Computed properties of V3MoC4 (P4/mmm)

This crystal was modelled from Ta3CrC4 (P4/mmm; itself made from TaC by substitution) by replacing Ta by V, then replacing Cr by Mo.

How was it computed?
Our DFT code relaxed the cell in r2SCAN, with our DFT code's soft PAW datasets, plane waves to 500 eV, Gaussian smearing of 0.1 eV. A copy was also relaxed with the hybrid HSE06 (our DFT code) and PBEsol (our DFT code).

Computing times, on virtual CPUs of a shared Intel Xeon server
Method | k-points | One run
r2SCAN (our DFT code) | 12×12×4 | 75 s on 1 CPU
PBEsol (our DFT code) | 12×12×4 | 60 s on 1 CPU
r2SCAN+rVV10 (VASP) | 12×12×4 | not given
mBEEF (VASP) | 12×12×4 | not given
HSE06 (our DFT code) | 10×10×3 | 98 s on 2 CPUs
HSEsol (our DFT code) | 10×10×3 | 98 s on 2 CPUs
RPA@r2SCAN (VASP) | n/a | not given
One run is the wall time to compute the 8-atom cell from scratch, at fixed geometry with those k-points, plus any analysis of its bands, orbitals and charges, which differs between methods. The RPA's time for a cell covers about twenty starts of its program, on the primitive cell and several k-meshes, which count as one run.

The formation energy's elemental references include diamond-cubic C. HSE06 tends to make a metal's bands too wide and its moments too large, so a GGA is often nearer to measurement. The density of states is a broadened average over interpolated bands, and can be 20% or more from the value at the Fermi level itself.

What does the calculation predict?
Property | Method and value
Formation energy (eV/atom) | r2SCAN gives −0.411, HSE06 gives −0.365, PBEsol gives −0.375
Volume per atom (Å³) | r2SCAN gives 9.32, HSE06 gives 9.08, PBEsol gives 9.14
Bulk modulus (GPa) | r2SCAN gives 326, HSE06 gives 353, PBEsol gives 335
Density of states at E_F (states/eV per atom) | r2SCAN gives 0.53, HSE06 gives 0.43, PBEsol gives 0.53
Shear modulus (GPa) | r2SCAN gives 216, PBEsol gives 216
Debye temperature from elasticity (K) | r2SCAN gives 895, PBEsol gives 894

It has no band gap in r2SCAN, and the states at the Fermi level are mainly V d. It has none in HSE06 or HSEsol either. The tight-binding model GFN1-xTB disagrees on the shear modulus, giving 117 GPa.

What is known of its stability?
At 0 K, PBEsol finds no imaginary vibration at the zone centre. The RPA's numerical error is about 5 meV per atom in a crystal with a clear gap and 15 in one without, or at times three times that, so it doesn't resolve smaller differences. In RPA@r2SCAN (VASP), at the r2SCAN geometry, this crystal's formation energy from the elements is −0.325 eV/atom.

Where are the atoms?
The crystal is tetragonal (P4/mmm). Its primitive cell in extended XYZ format, in Å:
8
Lattice="2.981 0 0 0 2.981 0 0 0 8.3882" pbc="T T T"
C 0 0 4.194
C 1.491 1.491 6.347
C 0 0 0
C 1.491 1.491 2.041
Mo 1.491 1.491 4.194
V 0 0 2.036
V 0 0 6.352
V 1.491 1.491 0